Relaxed structures: Sr2LaMn2O7

In Sr2LaMn2O7, the spins of the Mn atoms were started parallel, alternating in sign from one plane of Mn to the next, or absent. The atoms, the lattice and the sizes of the moments relaxed in each state.

Sr2LaMn2O7 (I4mm), spins ferromagnetic, relaxed in r2SCAN (VASP):
{"group": "I4mm", "cell": {"a": 3.864, "c": 20.049}, "sites": [["La", "2a", 0, 0, 0.6359], ["Mn", "2a", 0, 0, 0.2243], ["Mn", "2a", 0, 0, 0.4167], ["O", "2a", 0, 0, 0.1238], ["O", "2a", 0, 0, 0.3184], ["O", "2a", 0, 0, 0.5184], ["O", "4b", 0, 0.5, 0.2184], ["O", "4b", 0, 0.5, 0.4159], ["Sr", "2a", 0, 0, 0.8232], ["Sr", "2a", 0, 0, 0.9998]]}

Sr2LaMn2O7 (I4mm), spins ferromagnetic, relaxed in PBEsol (VASP):
{"group": "I4mm", "cell": {"a": 3.839, "c": 19.894}, "sites": [["La", "2a", 0, 0, 0.6363], ["Mn", "2a", 0, 0, 0.2242], ["Mn", "2a", 0, 0, 0.4173], ["O", "2a", 0, 0, 0.1235], ["O", "2a", 0, 0, 0.3183], ["O", "2a", 0, 0, 0.5183], ["O", "4b", 0, 0.5, 0.2181], ["O", "4b", 0, 0.5, 0.4158], ["Sr", "2a", 0, 0, 0.8233], ["Sr", "2a", 0, 0, 0.9999]]}

Sr2LaMn2O7 (I4mm), spins alternating (100) planes, relaxed in r2SCAN (VASP):
{"group": "I4mm", "cell": {"a": 3.863, "c": 20.054}, "sites": [["La", "2a", 0, 0, 0.3641], ["Mn", "2a", 0, 0, 0.5833], ["Mn", "2a", 0, 0, 0.7756], ["O", "2a", 0, 0, 0.4816], ["O", "2a", 0, 0, 0.6816], ["O", "2a", 0, 0, 0.8762], ["O", "4b", 0, 0.5, 0.0841], ["O", "4b", 0, 0.5, 0.2816], ["Sr", "2a", 0, 0, 0.0002], ["Sr", "2a", 0, 0, 0.1768]]}

Sr2LaMn2O7 (I4mm), spins alternating (100) planes, relaxed in PBEsol (VASP):
{"group": "I4mm", "cell": {"a": 3.838, "c": 19.9}, "sites": [["La", "2a", 0, 0, 0.3638], ["Mn", "2a", 0, 0, 0.5827], ["Mn", "2a", 0, 0, 0.7758], ["O", "2a", 0, 0, 0.4816], ["O", "2a", 0, 0, 0.6817], ["O", "2a", 0, 0, 0.8765], ["O", "4b", 0, 0.5, 0.0842], ["O", "4b", 0, 0.5, 0.2818], ["Sr", "2a", 0, 0, 0.0001], ["Sr", "2a", 0, 0, 0.1767]]}

Sr2LaMn2O7 (started in I4mm), spins alternating (110) planes, relaxed in r2SCAN (VASP):
{"group": "Amm2", "cell": {"a": 5.359, "b": 5.358, "c": 20.757}, "sites": [["La", "2a", 0, 0, 0.3659], ["La", "2b", 0.5, 0, 0.8659], ["Mn", "2a", 0, 0, 0.5847], ["Mn", "2a", 0, 0, 0.7749], ["Mn", "2b", 0.5, 0, 0.0847], ["Mn", "2b", 0.5, 0, 0.2749], ["O", "2a", 0, 0, 0.4766], ["O", "2a", 0, 0, 0.6848], ["O", "2a", 0, 0, 0.8764], ["O", "2b", 0.5, 0, 0.1848], ["O", "2b", 0.5, 0, 0.3765], ["O", "2b", 0.5, 0, 0.9766], ["O", "8f", 0.25, 0.25, 0.085], ["O", "8f", 0.2504, 0.2496, 0.2812], ["Sr", "2a", 0, 0, 0.177], ["Sr", "2a", 0, 0, 0.9984], ["Sr", "2b", 0.5, 0, 0.4984], ["Sr", "2b", 0.5, 0, 0.677]]}

Sr2LaMn2O7 (started in I4mm), spins alternating (110) planes, relaxed in PBEsol (VASP):
{"group": "Fmm2", "cell": {"a": 5.319, "b": 5.32, "c": 20.564}, "sites": [["La", "4a", 0, 0, 0.3656], ["Mn", "4a", 0, 0, 0.5841], ["Mn", "4a", 0, 0, 0.7749], ["O", "4a", 0, 0, 0.4778], ["O", "4a", 0, 0, 0.6836], ["O", "4a", 0, 0, 0.8776], ["O", "8b", 0.25, 0.25, 0.0847], ["O", "8b", 0.25, 0.25, 0.2813], ["Sr", "4a", 0, 0, 0.177], ["Sr", "4a", 0, 0, 0.9984]]}

Sr2LaMn2O7 (I4mm), no spin, relaxed in r2SCAN (VASP):
{"group": "I4mm", "cell": {"a": 3.744, "c": 20.415}, "sites": [["La", "2a", 0, 0, 0.6352], ["Mn", "2a", 0, 0, 0.2241], ["Mn", "2a", 0, 0, 0.4151], ["O", "2a", 0, 0, 0.1236], ["O", "2a", 0, 0, 0.3186], ["O", "2a", 0, 0, 0.519], ["O", "4b", 0, 0.5, 0.2197], ["O", "4b", 0, 0.5, 0.4158], ["Sr", "2a", 0, 0, 0.0011], ["Sr", "2a", 0, 0, 0.8211]]}

Sr2LaMn2O7 (I4mm), no spin, relaxed in PBEsol (VASP):
{"group": "I4mm", "cell": {"a": 3.725, "c": 20.216}, "sites": [["La", "2a", 0, 0, 0.6353], ["Mn", "2a", 0, 0, 0.2239], ["Mn", "2a", 0, 0, 0.4159], ["O", "2a", 0, 0, 0.1232], ["O", "2a", 0, 0, 0.3187], ["O", "2a", 0, 0, 0.5185], ["O", "4b", 0, 0.5, 0.2191], ["O", "4b", 0, 0.5, 0.4162], ["Sr", "2a", 0, 0, 0.0012], ["Sr", "2a", 0, 0, 0.8215]]}
